Relaxed structures: SrAu4Zn6

One point defect at a time was put into SrAu4Zn6: Zn vacancy (11-fold site); Zn-on-Au antisite (8-fold site). The perfect cell has 33 atoms. Its lattice was held, and the atoms relaxed.

SrAu4Zn6 (P-6m2), relaxed in r2SCAN:
{"group": "P-6m2", "cell": {"a": 7.351, "c": 4.269}, "sites": [["Au", "1c", "1/3", "2/3", 0], ["Au", "3k", 0.398, 0.199, 0.5], ["Sr", "1a", 0, 0, 0], ["Zn", "3j", 0.5392, 0.0784, 0], ["Zn", "3k", 0.2078, 0.4156, 0.5]]}

SrAu4Zn6 (P-6m2), relaxed in PBEsol:
{"group": "P-6m2", "cell": {"a": 7.305, "c": 4.236}, "sites": [["Au", "1c", "1/3", "2/3", 0], ["Au", "3k", 0.4001, 0.2, 0.5], ["Sr", "1a", 0, 0, 0], ["Zn", "3j", 0.5387, 0.0775, 0], ["Zn", "3k", 0.2071, 0.4142, 0.5]]}

SrAu4Zn6 (P-6m2), relaxed in r2SCAN+D3(BJ)-ATM:
{"group": "P-6m2", "cell": {"a": 7.324, "c": 4.253}, "sites": [["Au", "1c", "1/3", "2/3", 0], ["Au", "3k", 0.3979, 0.199, 0.5], ["Sr", "1a", 0, 0, 0], ["Zn", "3j", 0.5392, 0.0784, 0], ["Zn", "3k", 0.2077, 0.4155, 0.5]]}

A neutral Zn vacancy (11-fold site) in SrAu4Zn6 (P-6m2), 33-atom cell, relaxed in r2SCAN:
32
Lattice="-7.3514 0 -4.269 3.6757 6.3665 -4.269 3.6757 -6.3665 -4.269" pbc="T T T"
Zn -3.63 0.484 -8.567
Zn -2.241 2.894 -8.566
Sr -3.645 -6.335 -8.544
Zn 1.292 -3.399 -8.543
Au -3.649 -2.138 -8.538
Sr -0.012 -0.042 -8.531
Zn 3.724 0.493 -8.51
Zn 2.249 2.937 -8.5
Au -3.686 3.822 -6.452
Au -1.477 -5.085 -6.355
Au 1.472 -5.087 -6.424
Zn -3.65 -3.706 -6.392
Zn 3.697 -3.717 -6.388
Au -0.01 -2.556 -6.359
Zn 5.06 -1.352 -6.415
Zn -5.046 -1.307 -6.397
Zn -2.284 -1.343 -6.419
Zn 2.285 -1.344 -6.41
Au 2.201 1.243 -6.401
Au 5.195 1.245 -6.403
Au -5.143 1.287 -6.448
Au -2.21 1.269 -6.383
Zn 0.008 2.623 -6.425
Au 3.7 3.839 -6.406
Zn 1.408 5.048 -6.382
Zn -1.409 5.058 -6.403
Sr -0.017 0.01 -4.269
Zn -3.762 0.581 -4.263
Zn 2.257 2.95 -4.307
Au -0.044 4.233 -4.294
Zn 1.442 -3.464 -4.24
Au -3.688 -2.078 -4.244

A neutral Zn vacancy (11-fold site) in SrAu4Zn6 (P-6m2), 33-atom cell, relaxed in PBEsol:
32
Lattice="-7.3045 0 -4.2365 3.6523 6.3259 -4.2365 3.6523 -6.3259 -4.2365" pbc="T T T"
Sr -3.621 -6.296 -8.482
Zn 1.29 -3.378 -8.478
Au -3.579 -2.151 -8.473
Sr -0.01 -0.042 -8.464
Zn -3.613 0.457 -8.496
Zn 3.695 0.488 -8.453
Zn -2.228 2.882 -8.493
Zn 2.224 2.922 -8.436
Au 1.454 -5.049 -6.371
Zn 3.672 -3.703 -6.353
Zn -5.015 -1.297 -6.372
Zn -2.261 -1.328 -6.357
Zn 5.033 -1.333 -6.38
Au 5.145 1.247 -6.355
Au -5.101 1.285 -6.398
Zn 0.007 2.601 -6.378
Au -3.67 3.782 -6.394
Au 3.678 3.799 -6.36
Zn -1.416 5.035 -6.355
Au -1.458 -5.038 -6.315
Zn -3.634 -3.692 -6.329
Au -0.011 -2.551 -6.311
Zn 2.268 -1.335 -6.337
Au 2.201 1.241 -6.349
Au -2.205 1.265 -6.338
Zn 1.403 5.02 -6.331
Zn 2.233 2.939 -4.274
Au -0.054 4.208 -4.261
Zn 1.45 -3.425 -4.214
Au -3.671 -2.058 -4.211
Sr -0.021 0.012 -4.236
Zn -3.734 0.572 -4.232

A neutral Zn vacancy (11-fold site) in SrAu4Zn6 (P-6m2), 33-atom cell, relaxed in r2SCAN+D3(BJ)-ATM:
32
Lattice="-7.3241 0 -4.2532 3.662 6.3428 -4.2532 3.662 -6.3428 -4.2532" pbc="T T T"
Sr -3.632 -6.312 -8.514
Zn 1.289 -3.388 -8.511
Au -3.62 -2.138 -8.506
Sr -0.012 -0.042 -8.499
Zn -3.619 0.477 -8.532
Zn 3.708 0.493 -8.482
Zn -2.235 2.885 -8.531
Zn 2.24 2.926 -8.47
Au 1.467 -5.069 -6.4
Zn -3.639 -3.693 -6.364
Zn 3.682 -3.705 -6.369
Zn -5.025 -1.301 -6.38
Zn -2.275 -1.337 -6.391
Zn 2.276 -1.34 -6.379
Zn 5.041 -1.344 -6.395
Au 2.194 1.237 -6.376
Au 5.174 1.242 -6.38
Au -5.125 1.284 -6.42
Au -2.201 1.264 -6.359
Zn 0.009 2.613 -6.402
Au -3.676 3.807 -6.421
Au 3.687 3.824 -6.383
Zn -1.407 5.041 -6.38
Zn 1.403 5.029 -6.358
Au -1.473 -5.063 -6.338
Au -0.012 -2.546 -6.34
Sr -0.017 0.01 -4.253
Zn 2.248 2.94 -4.29
Au -0.046 4.218 -4.278
Zn 1.44 -3.447 -4.228
Au -3.676 -2.069 -4.228
Zn -3.746 0.577 -4.248

A neutral Zn-on-Au antisite (8-fold site) in SrAu4Zn6 (P-6m2), 33-atom cell, relaxed in r2SCAN:
33
Lattice="-7.3514 0 -4.269 3.6757 6.3665 -4.269 3.6757 -6.3665 -4.269" pbc="T T T"
Sr -0.007 0.01 -12.797
Zn -1.389 -3.431 -8.537
Au -3.673 -2.151 -8.532
Sr 0.014 -0.008 -8.538
Zn 3.722 0.493 -8.528
Zn -2.257 2.949 -8.543
Zn 2.277 2.918 -8.539
Au -1.432 -5.117 -6.405
Zn 1.369 -5.035 -6.403
Zn -3.648 -3.736 -6.388
Zn 3.58 -3.75 -6.414
Au 0.04 -2.568 -6.402
Zn -5.063 -1.321 -6.403
Zn -2.264 -1.339 -6.419
Zn 2.303 -1.312 -6.395
Zn 5.051 -1.335 -6.397
Au -5.197 1.276 -6.406
Au -2.199 1.259 -6.422
Au 2.197 1.273 -6.402
Au 5.162 1.275 -6.384
Zn 0.006 2.66 -6.41
Au -3.679 3.827 -6.405
Au 3.648 3.862 -6.401
Zn -1.388 5.028 -6.412
Zn 1.362 5.141 -6.392
Au -3.65 -2.11 -4.275
Sr -0.012 0.001 -4.279
Zn -3.66 0.508 -4.29
Zn 3.67 0.48 -4.264
Zn -2.242 2.897 -4.279
Zn 2.275 2.931 -4.269
Au 0.006 4.241 -4.269
Zn 1.406 -3.451 -4.248

A neutral Zn-on-Au antisite (8-fold site) in SrAu4Zn6 (P-6m2), 33-atom cell, relaxed in PBEsol:
33
Lattice="-7.3045 0 -4.2365 3.6523 6.3259 -4.2365 3.6523 -6.3259 -4.2365" pbc="T T T"
Sr -0.004 0.01 -12.698
Zn -1.387 -3.407 -8.471
Au -3.652 -2.139 -8.468
Sr 0.014 -0.008 -8.473
Zn 3.692 0.486 -8.462
Zn -2.237 2.934 -8.477
Zn 2.257 2.904 -8.474
Au -1.413 -5.078 -6.355
Zn 1.362 -5.004 -6.355
Zn 3.567 -3.734 -6.366
Au 0.039 -2.563 -6.355
Zn -5.038 -1.309 -6.355
Zn -2.244 -1.326 -6.372
Au -5.15 1.274 -6.359
Au -2.198 1.257 -6.373
Au 2.194 1.271 -6.351
Zn 0.003 2.632 -6.362
Au -3.656 3.791 -6.358
Zn -1.386 5.001 -6.363
Zn -3.626 -3.719 -6.338
Zn 2.281 -1.3 -6.346
Zn 5.027 -1.319 -6.348
Au 5.117 1.275 -6.337
Au 3.626 3.823 -6.35
Zn 1.365 5.104 -6.343
Zn -3.64 0.502 -4.257
Zn 1.397 -3.424 -4.216
Au -3.626 -2.093 -4.241
Sr -0.011 -0.002 -4.248
Zn 3.645 0.47 -4.233
Zn -2.227 2.885 -4.248
Zn 2.252 2.917 -4.236
Au 0.004 4.215 -4.236

A neutral Zn-on-Au antisite (8-fold site) in SrAu4Zn6 (P-6m2), 33-atom cell, relaxed in r2SCAN+D3(BJ)-ATM:
33
Lattice="-7.3241 0 -4.2532 3.662 6.3428 -4.2532 3.662 -6.3428 -4.2532" pbc="T T T"
Sr -0.008 0.01 -12.749
Zn -1.384 -3.418 -8.505
Au -3.661 -2.145 -8.501
Sr 0.014 -0.008 -8.506
Zn 3.71 0.49 -8.499
Zn -2.248 2.94 -8.512
Zn 2.268 2.908 -8.508
Au -1.428 -5.098 -6.381
Zn 1.366 -5.017 -6.38
Zn -3.636 -3.723 -6.362
Zn 3.564 -3.739 -6.391
Au 0.039 -2.557 -6.378
Zn -5.046 -1.315 -6.38
Zn -2.256 -1.333 -6.397
Zn 2.294 -1.307 -6.371
Zn 5.033 -1.33 -6.372
Au -5.178 1.272 -6.381
Au -2.192 1.255 -6.4
Au 2.19 1.268 -6.379
Au 5.141 1.27 -6.359
Zn 0.006 2.649 -6.388
Au -3.665 3.813 -6.38
Au 3.634 3.849 -6.379
Zn -1.383 5.009 -6.388
Zn 1.358 5.126 -6.368
Au -3.635 -2.099 -4.259
Sr -0.013 0.002 -4.264
Zn -3.643 0.509 -4.272
Zn -2.232 2.885 -4.26
Zn 2.268 2.919 -4.253
Au 0.008 4.224 -4.253
Zn 1.4 -3.442 -4.234
Zn 3.654 0.476 -4.248
